Relaxed structures: HfSnO4

One point defect at a time was put into HfSnO4: O vacancy (next to 1 Hf and 2 Sn); Sn-on-Hf antisite; H interstitial. The perfect cell has 24 atoms. Its lattice was held, and the atoms relaxed.

HfSnO4 (P-421m), relaxed in SG4 (VASP):
{"group": "P-42_1m", "cell": {"a": 4.793, "c": 6.428}, "sites": [["Hf", "2c", 0, 0.5, 0.1238], ["O", "4e", 0.1946, 0.3054, 0.8746], ["O", "4e", 0.1957, 0.3043, 0.3734], ["Sn", "2c", 0, 0.5, 0.6237]]}

A neutral O vacancy (next to 1 Hf and 2 Sn) in HfSnO4 (P-421m), 24-atom cell, relaxed in r2SCAN (our DFT code):
23
Lattice="-4.7991 4.7991 0 -4.7991 -4.7991 0 4.7991 0 6.4377" pbc="T T T"
Hf -2.223 -2.223 0.748
O -0.899 0.96 0.822
Hf -2.423 2.377 0.761
O -3.839 3.901 0.822
O -3.911 -1.021 0.856
O -5.82 0.888 0.856
O -6.272 -1.473 2.42
O -1.41 -1.41 2.401
Sn -4.813 -0.014 2.442
O -3.358 1.441 2.397
Sn 0.114 0.114 2.463
Sn -2.543 -2.543 3.92
O -0.924 -3.858 4.027
O -3.858 -0.924 4.027
Sn -2.408 2.391 3.986
O 0.944 -0.963 4.071
O -0.963 0.944 4.071
O -1.542 -1.542 5.542
Hf -4.714 0.085 5.639
O -3.277 1.523 5.643
O -1.418 3.381 5.595
Hf -0.087 -0.087 5.651
O 1.395 1.395 5.683

A neutral O vacancy (next to 1 Hf and 2 Sn) in HfSnO4 (P-421m), 24-atom cell, relaxed in PBEsol (our DFT code):
23
Lattice="-4.7995 4.7995 0 -4.7995 -4.7995 0 4.7995 0 6.441" pbc="T T T"
Hf -2.214 -2.214 0.738
O -0.903 0.959 0.813
Hf -2.422 2.378 0.755
O -3.84 3.896 0.813
O -3.912 -1.029 0.853
O -5.829 0.887 0.853
O -6.276 -1.477 2.412
O -1.413 -1.413 2.399
Sn -4.814 -0.014 2.442
O -3.356 1.443 2.389
Sn 0.112 0.112 2.464
Sn -2.543 -2.543 3.925
O -0.919 -3.859 4.036
O -3.859 -0.919 4.036
Sn -2.41 2.39 3.987
O 0.942 -0.962 4.085
O -0.962 0.942 4.085
O -1.541 -1.541 5.547
Hf -4.71 0.09 5.646
O -1.411 3.388 5.594
Hf -0.088 -0.088 5.66
O 1.39 1.39 5.694
O -3.274 1.525 5.656

A neutral O vacancy (next to 1 Hf and 2 Sn) in HfSnO4 (P-421m), 24-atom cell, relaxed in SG4 (VASP):
23
Lattice="-4.7931 4.7931 0 -4.7931 -4.7931 0 4.7931 0 6.4285" pbc="T T T"
Hf -2.221 -2.221 0.737
O -3.907 -1.03 0.844
O -5.823 0.886 0.844
O -0.901 0.963 0.806
Hf -2.415 2.378 0.752
O -3.83 3.892 0.806
O -6.269 -1.476 2.403
O -1.413 -1.413 2.387
Sn -4.806 -0.013 2.435
O -3.349 1.444 2.377
Sn 0.116 0.116 2.456
Sn -2.54 -2.54 3.919
O -0.917 -3.855 4.033
O -3.855 -0.917 4.033
Sn -2.407 2.386 3.982
O 0.94 -0.957 4.081
O -0.957 0.94 4.081
O -1.536 -1.536 5.541
Hf -0.086 -0.086 5.65
Hf -4.709 0.084 5.637
O -1.409 3.384 5.592
O 1.388 1.388 5.69
O -3.274 1.519 5.65

A neutral Sn-on-Hf antisite in HfSnO4 (P-421m), 24-atom cell, relaxed in r2SCAN (our DFT code):
24
Lattice="-4.7991 4.7991 0 -4.7991 -4.7991 0 4.7991 0 6.4377" pbc="T T T"
Sn -2.4 -2.4 0.809
O -3.865 -0.934 0.814
O -5.733 0.934 0.814
O -0.932 0.932 0.818
Hf -2.4 2.4 0.804
O -3.867 3.867 0.818
O -3.336 -3.336 2.407
O -6.257 -1.458 2.425
O -1.463 -1.463 2.407
Sn -4.799 0 2.428
Sn 0 0 2.413
O -3.342 1.458 2.425
O -0.94 -3.859 4.026
Sn -2.4 -2.4 4.004
O -3.859 -0.94 4.026
O 0.94 -0.94 4.011
O -0.94 0.94 4.011
Sn -2.4 2.4 4.025
O -1.471 -1.471 5.612
Hf -4.799 0 5.64
Hf 0 0 5.627
O -3.325 1.474 5.638
O 1.471 1.471 5.612
O -1.474 3.325 5.638

A neutral Sn-on-Hf antisite in HfSnO4 (P-421m), 24-atom cell, relaxed in PBEsol (our DFT code):
24
Lattice="-4.7995 4.7995 0 -4.7995 -4.7995 0 4.7995 0 6.441" pbc="T T T"
Sn -2.4 -2.4 0.807
O -3.868 -0.932 0.808
O -5.732 0.932 0.808
O -0.933 0.933 0.813
Hf -2.4 2.4 0.8
O -3.866 3.866 0.813
O -3.336 -3.336 2.408
O -6.259 -1.46 2.418
O -1.464 -1.464 2.408
Sn -4.8 0 2.43
Sn 0 0 2.412
O -3.34 1.46 2.418
O -0.938 -3.861 4.037
Sn -2.4 -2.4 4.011
O -3.861 -0.938 4.037
O 0.937 -0.937 4.019
O -0.937 0.937 4.019
Sn -2.4 2.4 4.026
O -1.47 -1.47 5.622
Hf -4.8 0 5.646
Hf 0 0 5.63
O -3.328 1.471 5.64
O 1.47 1.47 5.622
O -1.471 3.328 5.64

A neutral Sn-on-Hf antisite in HfSnO4 (P-421m), 24-atom cell, relaxed in SG4 (VASP):
24
Lattice="-4.7931 4.7931 0 -4.7931 -4.7931 0 4.7931 0 6.4285" pbc="T T T"
Sn -2.397 -2.397 0.803
O -3.863 -0.93 0.8
O -5.723 0.93 0.8
O -0.934 0.934 0.805
Hf -2.397 2.397 0.797
O -3.859 3.859 0.805
O -3.331 -3.331 2.405
O -6.253 -1.46 2.407
O -1.462 -1.462 2.405
Sn -4.793 0 2.424
Sn 0 0 2.406
O -3.333 1.46 2.407
O -0.935 -3.858 4.034
Sn -2.397 -2.397 4.009
O -3.858 -0.935 4.034
O 0.934 -0.934 4.017
O -0.934 0.934 4.017
Sn -2.397 2.397 4.017
O -1.465 -1.465 5.619
Hf -4.793 0 5.637
Hf 0 0 5.62
O -3.328 1.465 5.628
O 1.465 1.465 5.619
O -1.465 3.328 5.628

A neutral H interstitial in HfSnO4 (P-421m), 24-atom cell, relaxed in r2SCAN (our DFT code):
25
Lattice="-4.7991 4.7991 0 -4.7991 -4.7991 0 4.7991 0 6.4377" pbc="T T T"
Hf -2.402 -2.325 0.791
O -3.795 -0.799 0.754
O -5.807 0.966 0.755
O -0.987 0.959 0.825
Hf -2.38 2.462 0.802
O -3.804 3.999 0.834
Sn -4.792 0.056 2.348
O -3.402 -3.164 2.426
O -6.23 -1.43 2.424
O -1.397 -1.429 2.422
Sn 0.01 0.096 2.443
O -3.434 1.608 2.414
H -2.013 -4.55 4.022
Sn -2.472 -2.169 4.02
O -3.857 -0.717 4.032
O 1.097 -0.735 4.021
O -1.006 0.949 4.022
Sn -2.419 2.425 4.013
O -1.244 -3.934 4.062
O -1.404 -1.431 5.623
Hf 0.011 0.103 5.627
O -3.449 1.61 5.617
O 1.381 1.66 5.627
O -1.427 3.366 5.615
Hf -4.768 0.025 5.725

A neutral H interstitial in HfSnO4 (P-421m), 24-atom cell, relaxed in PBEsol (our DFT code):
25
Lattice="-4.7995 4.7995 0 -4.7995 -4.7995 0 4.7995 0 6.441" pbc="T T T"
Hf -2.403 -2.322 0.789
O -3.778 -0.781 0.76
O -1.004 0.948 0.815
O -5.817 0.958 0.752
Hf -2.381 2.461 0.796
O -3.787 4.012 0.82
O -3.412 -3.145 2.415
O -6.217 -1.45 2.414
O -1.379 -1.446 2.415
Sn -4.802 0.06 2.356
Sn 0.018 0.097 2.44
O -3.448 1.625 2.408
Sn -2.465 -2.169 4.022
O -3.849 -0.698 4.036
O 1.151 -0.693 4.035
H 2.719 0.223 4.028
O -1.009 0.929 4.036
Sn -2.413 2.418 4.017
O -1.273 -3.965 4.064
O -1.381 -1.444 5.632
Hf 0.017 0.104 5.639
O -3.465 1.625 5.628
O 1.367 1.676 5.636
O -1.409 3.351 5.626
Hf -4.774 0.027 5.728

A neutral H interstitial in HfSnO4 (P-421m), 24-atom cell, relaxed in SG4 (VASP):
25
Lattice="-4.7931 4.7931 0 -4.7931 -4.7931 0 4.7931 0 6.4285" pbc="T T T"
O -3.771 -0.785 0.745
O -5.815 0.96 0.733
Hf -2.4 -2.318 0.784
O -1.002 0.951 0.81
Hf -2.378 2.461 0.794
O -3.781 4.004 0.813
Sn -4.796 0.061 2.346
O -3.403 -3.139 2.407
O -6.213 -1.449 2.406
O -1.378 -1.447 2.405
Sn 0.019 0.096 2.431
O -3.439 1.627 2.397
Sn -2.462 -2.164 4.018
O -3.842 -0.693 4.037
O 1.146 -0.691 4.029
H 2.714 0.22 4.033
O -1.005 0.922 4.029
Sn -2.409 2.413 4.011
O -1.275 -3.962 4.073
O -1.374 -1.443 5.627
Hf 0.018 0.103 5.628
O -3.462 1.62 5.623
O 1.363 1.671 5.632
O -1.406 3.35 5.621
Hf -4.77 0.031 5.716
